Relaxed structures: Pt5Rh3

Biaxial strain was applied to Pt5Rh3 in the (001) plane. Positive strain is tensile. The atoms and the rest of the lattice relaxed, so that the only stress is the imposed one.

Pt5Rh3 (I4/mmm), -0.5% biaxial strain in the (001) plane, relaxed in PBEsol:
{"group": "I4/mmm", "cell": {"a": 5.445, "c": 7.768}, "sites": [["Pt", "2a", 0, 0, 0], ["Pt", "8f", 0.25, 0.25, 0.25], ["Rh", "2b", 0, 0, 0.5], ["Rh", "4c", 0, 0.5, 0]]}

Pt5Rh3 (I4/mmm), +0.5% biaxial strain in the (001) plane, relaxed in PBEsol:
{"group": "I4/mmm", "cell": {"a": 5.499, "c": 7.679}, "sites": [["Pt", "2b", 0, 0, 0.5], ["Pt", "8f", 0.25, 0.25, 0.25], ["Rh", "2a", 0, 0, 0], ["Rh", "4c", 0, 0.5, 0]]}

Pt5Rh3 (I4/mmm), +1% biaxial strain in the (001) plane, relaxed in PBEsol:
{"group": "I4/mmm", "cell": {"a": 5.527, "c": 7.634}, "sites": [["Pt", "2b", 0, 0, 0.5], ["Pt", "8f", 0.25, 0.25, 0.25], ["Rh", "2a", 0, 0, 0], ["Rh", "4c", 0, 0.5, 0]]}

Pt5Rh3 (I4/mmm), +1% biaxial strain in the (001) plane, other dimensions held, relaxed in PBEsol:
{"group": "I4/mmm", "cell": {"a": 5.527, "c": 7.723}, "sites": [["Pt", "2b", 0, 0, 0.5], ["Pt", "8f", 0.25, 0.25, 0.25], ["Rh", "2a", 0, 0, 0], ["Rh", "4c", 0, 0.5, 0]]}
